Relaxed structures: NbReB

A uniaxial stress strained NbReB along [001]. Positive strain is tensile. Indices refer to the conventional cell of the ordered crystal (Fmmm). On the tetragonal axes of the simpler crystal in which Nb and Re aren't told apart, [001] is of the type <110>. The atoms and the rest of the lattice relaxed, so that the only stress is the imposed one.

NbReB (Fmmm), -1.5% uniaxial strain along [001], relaxed in PBE (Quantum ESPRESSO):
{"group": "Fmmm", "cell": {"a": 4.873, "b": 7.794, "c": 7.888}, "sites": [["B", "8f", 0.25, 0.25, 0.25], ["Nb", "8h", 0, 0.1699, 0.5], ["Re", "8i", 0, 0, 0.1719]]}

NbReB (Fmmm), +1.5% uniaxial strain along [001], relaxed in PBE (Quantum ESPRESSO):
{"group": "Fmmm", "cell": {"a": 4.82, "b": 7.748, "c": 8.128}, "sites": [["B", "8f", 0.25, 0.25, 0.25], ["Nb", "8h", 0, 0.1707, 0.5], ["Re", "8i", 0, 0, 0.1723]]}

NbReB (Fmmm), +3% uniaxial strain along [001], relaxed in PBE (Quantum ESPRESSO):
{"group": "Fmmm", "cell": {"a": 4.798, "b": 7.724, "c": 8.249}, "sites": [["B", "8f", 0.25, 0.25, 0.25], ["Nb", "8h", 0, 0.1713, 0.5], ["Re", "8i", 0, 0, 0.1725]]}

NbReB (Fmmm), +3% uniaxial strain along [001], other dimensions held, relaxed in PBE (Quantum ESPRESSO):
{"group": "Fmmm", "cell": {"a": 4.845, "b": 7.772, "c": 8.249}, "sites": [["B", "8f", 0.25, 0.25, 0.25], ["Nb", "8h", 0, 0.1714, 0.5], ["Re", "8i", 0, 0, 0.173]]}
